Cubic Ru2FeAl from first principles

The starting structure is a calculated one from the Alexandria database (agm002134768).

How was it computed?
Structure relaxed by PBEsol in the program VASP. Also run on that structure: the hybrid HSE06 (our DFT code).

Computing times, on virtual CPUs of a shared Intel Xeon server
Method | k-points | One run
PBEsol (VASP) | 11×11×11 | not given
TM (VASP) | 11×11×11 | not given
r2SCAN (our DFT code) | 11×11×11 | 35 s on 1 CPU
HSE06 (our DFT code) | 9×9×9 | 51 s on 6 CPUs
HISS (our DFT code) | 9×9×9 | 52 s on 6 CPUs
PBEsol+DMFT (w2dynamics) | 12×12×12 | not given
One run is the wall time to compute the 4-atom cell from scratch, at fixed geometry with those k-points, plus any analysis of its bands, orbitals and charges, which differs between methods. DMFT's k-points and times are for primitive cells, which can have fewer atoms, and one run covers its bands and all the iterations of its loop.

The orbital moments come from the runs for the magnetic anisotropy, which add spin-orbit coupling to each method's collinear density on a finer k-mesh than the one listed (in the first method, 13×13×13), with the spins along a cube axis. The element is Fe. Such a moment is a mean over its atoms, is positive along an atom's spin, and counts only what lies near the atom, in a way that differs between programs. In tests, PBEsol's were about right for Ni, but 25 to 40% below the measured ones for Fe and Co. HSE06 tends to make a metal's bands too wide and its moments too large, so a GGA is often nearer to measurement. Bulk Ru2FeAl was computed with parallel spins. At its relaxed geometry under PBEsol, the lower of two antiparallel starts ends about 40 meV per magnetic atom lower, so the moment, gap and stability given are not the ground state's. The k-mesh alone can make changes of about 3% in the density of states, so its trend here is hardly resolved.

What does the calculation predict?
Property | Method and value
Formation energy (eV/atom) | PBEsol gives −0.260
Spin moment per atom (μB) | PBEsol gives 0.75, HSE06 gives 0.80
Volume per atom (Å³) | PBEsol gives 12.82
Orbital moment of the most magnetic element (μB) | PBEsol gives 0.076

It has no band gap in PBEsol, and the states at the Fermi level are mainly Ru d and Fe d. It has none in HSE06 or HISS either. The hybrid HISS in our DFT code disagrees on the spin moment per atom, giving 1.11 μB. Dynamical mean-field theory (PBEsol+DMFT in w2dynamics; U = 6.6 eV and J = 0.82 eV on Fe d; U = 4.7 eV and J = 0.62 eV on Ru d) describes the paramagnet at 600 K. Such results depend on U and J. The paramagnet is a bad metal, in which d electrons of Fe scatter too strongly to form quasiparticles, so it has no mass enhancement. It has unscreened d moments of up to 2.5 μB.

What is known of its stability?
At 0 K, PBEsol finds no imaginary vibration at the zone centre.

Where are the atoms?
The crystal is cubic (Fm-3m). Its primitive cell in POSCAR format:
Ru2FeAl
1.0
-2.0852 -2.949 2.0852
2.0852 -2.949 2.0852
0 0 4.1705
Al Fe Ru
1 1 2
Direct
0.5 0.5 0.5
0 0 0
0.25 0.25 0.25
0.75 0.75 0.75